Relaxed structures: ZrTiO4

In ZrTiO4, one Ti atom in 6 was replaced by V or Nb. All runs used one cell of 36 atoms, in which the atoms and the lattice relaxed.

ZrTiO4 (C2/m), relaxed in r2SCAN:
{"group": "C2/m", "cell": {"a": 12.741, "b": 3.871, "c": 6.794, "beta": 107.06}, "sites": [["O", "4i", 0.0625, 0, 0.3798], ["O", "4i", 0.1297, 0, 0.0286], ["O", "4i", 0.1516, 0.5, 0.7214], ["O", "4i", 0.2324, 0.5, 0.3515], ["Ti", "4i", 0.1924, 0, 0.2955], ["Zr", "4i", 0.1047, 0, 0.7202]]}

V substituting for Ti in ZrTiO4 (C2/m), 1 in 6, spin-polarized, relaxed in r2SCAN:
36
Lattice="-1.6437 6.5746 -3.8691 -7.1 3.2828 1.9348 5.4558 3.2916 5.8035" pbc="T T T"
O -4.754 7.343 -1.94
Ti -6.169 9.19 -1.936
O -1.307 2.083 -0.002
Zr -2.306 4.06 0.003
O -0.337 4.485 0.008
O -3.099 5.925 0.015
V 0.958 5.944 0.002
O -5.893 6.104 -0.002
O -0.155 7.189 0.002
Ti -4.24 7.257 0
O -2.947 8.659 -0.007
O -5.628 9.072 -0.006
Zr -0.979 9.143 0
O 1.213 2.794 1.945
O -2.844 3.747 1.933
O -5.647 3.956 1.934
Zr -6.426 5.843 1.935
O 1.475 5.784 1.942
Zr 3.127 7.335 1.939
O -4.769 7.38 1.94
O 2.355 9.202 1.911
O -0.435 9.367 1.925
O -4.496 10.29 1.935
Zr -2.343 4.045 3.862
O 2.33 4.081 3.87
O -0.34 4.474 3.877
O -3.108 5.913 3.877
Ti 0.951 5.902 3.87
O 2.609 7.052 3.871
O -0.197 7.226 3.868
Ti -4.236 7.262 3.867
O -2.947 8.657 3.879
Zr -0.958 9.1 3.869
O -1.983 11.058 3.853
Ti 2.872 3.974 5.806
O 1.471 5.787 5.802

V substituting for Ti in ZrTiO4 (C2/m), 1 in 6, spin-polarized, relaxed in PBEsol:
36
Lattice="-1.6377 6.546 -3.8613 -7.0778 3.2675 1.9307 5.4398 3.2784 5.7917" pbc="T T T"
O -4.74 7.314 -1.936
Ti -6.144 9.15 -1.93
O -1.3 2.074 -0.003
Zr -2.299 4.032 0.003
O -0.335 4.474 0.008
O -3.09 5.892 0.015
V 0.961 5.916 0.002
O -5.875 6.076 -0.002
Ti -4.231 7.224 0
O -0.146 7.167 0.002
O -2.933 8.619 -0.008
O -5.61 9.029 -0.001
Zr -0.974 9.112 0
O 1.208 2.782 1.941
O -2.833 3.727 1.93
O -5.628 3.945 1.932
Zr -6.404 5.825 1.931
O 1.47 5.757 1.933
O -4.756 7.349 1.936
Zr 3.118 7.296 1.934
O 2.348 9.159 1.904
O -0.432 9.329 1.922
O -4.474 10.234 1.931
O -1.978 11.012 3.844
Zr -2.336 4.018 3.855
O 2.321 4.066 3.861
O -0.341 4.458 3.87
O -3.1 5.881 3.873
Ti 0.953 5.878 3.86
O 2.603 7.02 3.861
Ti -4.226 7.23 3.86
O -0.197 7.201 3.857
O -2.935 8.617 3.872
Zr -0.953 9.071 3.861
Ti 2.858 3.958 5.794
O 1.469 5.763 5.79

Nb substituting for Ti in ZrTiO4 (C2/m), 1 in 6, spin-polarized, relaxed in r2SCAN:
36
Lattice="-1.6613 6.6058 -3.8892 -7.1478 3.3051 1.9445 5.4868 3.3007 5.8339" pbc="T T T"
Ti -6.163 9.217 -1.97
O -4.791 7.377 -1.939
O -1.315 2.077 -0.001
Zr -2.365 4.04 0.001
O -0.37 4.495 0.005
O -3.148 5.911 0.011
Nb 0.949 5.926 0.003
O -5.967 6.167 0.006
Ti -4.265 7.265 -0.014
O -0.245 7.296 -0.002
O -2.994 8.696 0.009
O -5.668 9.138 0.019
Zr -1.02 9.216 -0.001
O 1.179 2.853 1.945
O -5.668 3.969 1.941
Zr -6.461 5.783 1.944
O 1.479 5.838 1.924
O -4.822 7.396 1.948
O 2.335 9.226 1.935
O -0.476 9.463 1.939
O -4.48 10.382 1.946
O -2.816 3.74 1.953
Zr 3.192 7.397 1.959
Zr -2.317 4.09 3.873
O 2.344 4.092 3.881
O -0.359 4.513 3.879
O -3.159 5.926 3.887
Ti 0.978 5.954 3.91
O 2.676 7.057 3.879
Ti -4.269 7.283 3.904
O -0.195 7.294 3.895
O -2.985 8.692 3.88
Zr -0.983 9.131 3.891
O -1.999 11.109 3.895
Ti 2.872 3.974 5.835
O 1.495 5.827 5.836

Nb substituting for Ti in ZrTiO4 (C2/m), 1 in 6, spin-polarized, relaxed in PBEsol:
36
Lattice="-1.6536 6.5755 -3.8838 -7.1209 3.2884 1.9417 5.4676 3.2872 5.8259" pbc="T T T"
Ti -6.137 9.172 -1.962
O -4.78 7.341 -1.938
O -1.308 2.067 -0.001
Zr -2.356 4.017 0.001
O -0.371 4.477 0.006
O -3.135 5.878 0.007
Nb 0.961 5.893 0.001
O -5.956 6.145 0.007
Ti -4.257 7.234 -0.017
O -0.236 7.266 -0.003
O -2.976 8.663 0.006
O -5.648 9.103 0.007
Zr -1.011 9.17 -0.002
O 1.165 2.846 1.94
O -2.803 3.713 1.948
O -5.629 3.955 1.937
Zr -6.441 5.768 1.942
O 1.475 5.818 1.936
O -4.811 7.364 1.945
O 2.328 9.173 1.933
O -0.487 9.422 1.938
O -4.447 10.318 1.943
Zr 3.177 7.356 1.958
Zr -2.31 4.065 3.866
O 2.33 4.07 3.878
O -0.351 4.51 3.871
O -3.144 5.891 3.884
Ti 0.98 5.918 3.902
O 2.667 7.011 3.876
Ti -4.261 7.25 3.9
O -0.164 7.265 3.893
O -2.965 8.654 3.879
Zr -0.977 9.098 3.887
O -1.986 11.069 3.892
Ti 2.853 3.956 5.826
O 1.485 5.804 5.825
